Relaxed structures: ZnInF6

Shear strain was applied to ZnInF6 between [0001] and [1-100]. The strain is the decrease of the right angle between them, in hundredths of a radian. Only the atoms relaxed in the strained cells.

ZnInF6 (R-3), relaxed in r2SCAN+D3(BJ):
{"group": "R-3", "cell": {"a": 5.061, "c": 13.954}, "sites": [["F", "18f", 0.0151, 0.6483, 0.7475], ["In", "3b", 0, 0, 0.5], ["Zn", "3a", 0, 0, 0]]}

ZnInF6 (R-3), relaxed in HSE06:
{"group": "R-3", "cell": {"a": 5.539, "c": 13.821}, "sites": [["F", "18f", 0.0095, 0.4425, 0.7479], ["In", "3b", 0, 0, 0.5], ["Zn", "3a", 0, 0, 0]]}

ZnInF6 (R-3), +1.8% shear strain between [0001] and [1-100], relaxed in r2SCAN:
{"group": "P-1", "cell": {"a": 5.165, "b": 5.165, "c": 5.462, "alpha": 117.36, "beta": 90.0, "gamma": 120.0}, "sites": [["F", "2i", 0.1108, 0.877, 0.2467], ["F", "2i", 0.2421, 0.8729, 0.7627], ["F", "2i", 0.3638, 0.4825, 0.2437], ["In", "1f", 0.5, 0, 0.5], ["Zn", "1a", 0, 0, 0]]}

ZnInF6 (R-3), +1.8% shear strain between [0001] and [1-100], relaxed in PBEsol:
{"group": "P-1", "cell": {"a": 5.264, "b": 5.264, "c": 5.473, "alpha": 117.9, "beta": 90.0, "gamma": 120.0}, "sites": [["F", "2i", 0.1214, 0.8882, 0.2484], ["F", "2i", 0.2438, 0.8841, 0.7633], ["F", "2i", 0.3535, 0.4836, 0.2442], ["In", "1f", 0.5, 0, 0.5], ["Zn", "1a", 0, 0, 0]]}

ZnInF6 (R-3), +1.8% shear strain between [0001] and [1-100], relaxed in r2SCAN+D3(BJ):
{"group": "P-1", "cell": {"a": 5.062, "b": 5.062, "c": 5.449, "alpha": 116.82, "beta": 90.0, "gamma": 120.0}, "sites": [["F", "2i", 0.0971, 0.8631, 0.2457], ["F", "2i", 0.2404, 0.8584, 0.7619], ["F", "2i", 0.3771, 0.4816, 0.2435], ["In", "1f", 0.5, 0, 0.5], ["Zn", "1a", 0, 0, 0]]}

ZnInF6 (R-3), +1.8% shear strain between [0001] and [1-100], relaxed in HSE06:
{"group": "P-1", "cell": {"a": 5.539, "b": 5.539, "c": 5.561, "alpha": 119.02, "beta": 90.0, "gamma": 120.0}, "sites": [["F", "2i", 0.1774, 0.9457, 0.2538], ["F", "2i", 0.2527, 0.945, 0.7678], ["F", "2i", 0.2981, 0.4885, 0.2451], ["In", "1f", 0.5, 0, 0.5], ["Zn", "1a", 0, 0, 0]]}

ZnInF6 (R-3), +3.6% shear strain between [0001] and [1-100], relaxed in r2SCAN:
{"group": "P-1", "cell": {"a": 5.165, "b": 5.166, "c": 5.417, "alpha": 116.76, "beta": 90.0, "gamma": 120.0}, "sites": [["F", "2i", 0.1084, 0.8787, 0.2507], ["F", "2i", 0.2457, 0.8751, 0.7679], ["F", "2i", 0.3603, 0.4844, 0.2451], ["In", "1f", 0.5, 0, 0.5], ["Zn", "1a", 0, 0, 0]]}

ZnInF6 (R-3), +3.6% shear strain between [0001] and [1-100], relaxed in PBEsol:
{"group": "P-1", "cell": {"a": 5.264, "b": 5.265, "c": 5.427, "alpha": 117.3, "beta": 90.0, "gamma": 120.0}, "sites": [["F", "2i", 0.1189, 0.8908, 0.2533], ["F", "2i", 0.2483, 0.887, 0.7694], ["F", "2i", 0.3495, 0.4854, 0.2455], ["In", "1f", 0.5, 0, 0.5], ["Zn", "1a", 0, 0, 0]]}

ZnInF6 (R-3), +3.6% shear strain between [0001] and [1-100], relaxed in r2SCAN+D3(BJ):
{"group": "P-1", "cell": {"a": 5.062, "b": 5.063, "c": 5.404, "alpha": 116.2, "beta": 90.0, "gamma": 120.0}, "sites": [["F", "2i", 0.0948, 0.8644, 0.249], ["F", "2i", 0.2432, 0.8599, 0.7663], ["F", "2i", 0.3739, 0.4834, 0.2448], ["In", "1f", 0.5, 0, 0.5], ["Zn", "1a", 0, 0, 0]]}

ZnInF6 (R-3), +3.6% shear strain between [0001] and [1-100], relaxed in HSE06:
{"group": "P-1", "cell": {"a": 5.514, "b": 5.539, "c": 5.539, "alpha": 120.0, "beta": 118.44, "gamma": 90.0}, "sites": [["F", "2i", 0.2212, 0.738, 0.0466], ["F", "2i", 0.2466, 0.2906, 0.4909], ["F", "2i", 0.2632, 0.1748, 0.9532], ["In", "1e", 0.5, 0.5, 0], ["Zn", "1a", 0, 0, 0]]}

ZnInF6 (R-3), +5.4% shear strain between [0001] and [1-100], relaxed in r2SCAN:
{"group": "P-1", "cell": {"a": 5.165, "b": 5.167, "c": 5.372, "alpha": 116.15, "beta": 90.0, "gamma": 119.99}, "sites": [["F", "2i", 0.106, 0.8802, 0.2544], ["F", "2i", 0.2488, 0.8771, 0.7729], ["F", "2i", 0.3572, 0.4865, 0.2465], ["In", "1f", 0.5, 0, 0.5], ["Zn", "1a", 0, 0, 0]]}

ZnInF6 (R-3), +5.4% shear strain between [0001] and [1-100], relaxed in PBEsol:
{"group": "P-1", "cell": {"a": 5.264, "b": 5.266, "c": 5.381, "alpha": 116.7, "beta": 90.0, "gamma": 119.99}, "sites": [["F", "2i", 0.1165, 0.8929, 0.2577], ["F", "2i", 0.2521, 0.8897, 0.7751], ["F", "2i", 0.346, 0.4875, 0.247], ["In", "1f", 0.5, 0, 0.5], ["Zn", "1a", 0, 0, 0]]}

ZnInF6 (R-3), +5.4% shear strain between [0001] and [1-100], relaxed in r2SCAN+D3(BJ):
{"group": "P-1", "cell": {"a": 5.062, "b": 5.063, "c": 5.36, "alpha": 115.58, "beta": 90.0, "gamma": 119.99}, "sites": [["F", "2i", 0.0926, 0.8653, 0.2521], ["F", "2i", 0.2457, 0.8612, 0.7706], ["F", "2i", 0.3711, 0.4855, 0.2462], ["In", "1f", 0.5, 0, 0.5], ["Zn", "1a", 0, 0, 0]]}

ZnInF6 (R-3), +5.4% shear strain between [0001] and [1-100], relaxed in HSE06:
{"group": "P-1", "cell": {"a": 5.466, "b": 5.539, "c": 5.54, "alpha": 119.99, "beta": 117.86, "gamma": 90.0}, "sites": [["F", "2i", 0.2066, 0.7252, 0.0324], ["F", "2i", 0.2497, 0.2793, 0.4932], ["F", "2i", 0.2743, 0.1729, 0.9629], ["In", "1e", 0.5, 0.5, 0], ["Zn", "1a", 0, 0, 0]]}
